Monoclinic SrTa2S4O2 from first principles

SrTa2S4O2 was derived from SrTa2O6 (P-31m) by replacing 66.7% of the O by S in an ordered pattern.

How was it computed?
The geometry is from r2SCAN (our DFT code, 500 eV cutoff) under symmetry constraints. Values from the hybrid HSE06 (VASP) and PBEsol (our DFT code) follow a separate relaxation.

Computing times, on virtual CPUs of a shared Intel Xeon server
Method | k-points | One run
r2SCAN (our DFT code) | 6×6×5 | 3.6 min on 1 CPU
PBEsol (our DFT code) | 6×6×5 | 2.5 min on 1 CPU
rMS-RPBEl (VASP) | 6×6×5 | not given
r2SCAN+D3(BJ) (our DFT code) | 6×6×5 | 1.7 min on 1 CPU
RS-DDH (VASP) | 3×3×3 | not given
HSE06 (VASP) | 3×3×3 | not given
One run is the wall time to compute the 9-atom cell from scratch, at fixed geometry with those k-points, plus any analysis of its bands, orbitals and charges, which differs between methods. One run of RS-DDH (VASP) leaves out the run for its permittivity. Semilocal runs correct the energies, forces and stresses of HSE06 (VASP) for a coarse k-mesh, and a single run's time leaves them out.

An atom moved by 0.9 Å as the cell relaxed, so its bonds may not be those that it was built with. The formation energy's elemental references include the S8 molecule. The HSE06 k-mesh is coarse, which can put its gap about 0.05 eV off.

Where are the atoms?
The crystal is monoclinic (C2). Its primitive cell in POSCAR format:
SrTa2S4O2
1.0
5.7427 0 0.0976
-2.8713 5.2741 -0.0488
0.0971 0 6.1285
S O Sr Ta
4 2 1 2
Direct
0.3541 0.9685 0.2723
0.6144 0.9685 0.7277
0.9719 0.5932 0.7713
0.6212 0.5932 0.2287
0.9944 0.3777 0.3465
0.3833 0.3777 0.6535
0.09 0.18 0
0.3106 0.6212 0.5
0.6601 0.3202 0.5

What does the calculation predict?
Band gap (eV): r2SCAN gives 2.09, HSE06 gives 2.78, PBEsol gives 1.63
Formation energy (eV/atom): r2SCAN gives −2.026, HSE06 gives −1.897, PBEsol gives −1.824
Volume per atom (Å³): r2SCAN gives 20.62, HSE06 gives 20.70, PBEsol gives 19.96
Harmonic-mean electron mass (m_e): PBEsol gives 1.381
Harmonic-mean hole mass (m_e): r2SCAN gives 1.01, HSE06 gives 1.02, PBEsol gives 0.92

In r2SCAN the gap is direct; the valence edge is mainly S p; the conduction edge is mainly Ta d. rMS-RPBEl in the program VASP disagrees on the harmonic-mean hole mass, giving 1.29 m_e.

What is known of its stability?
At 0 K, r2SCAN finds a vibration that is very soft or unstable.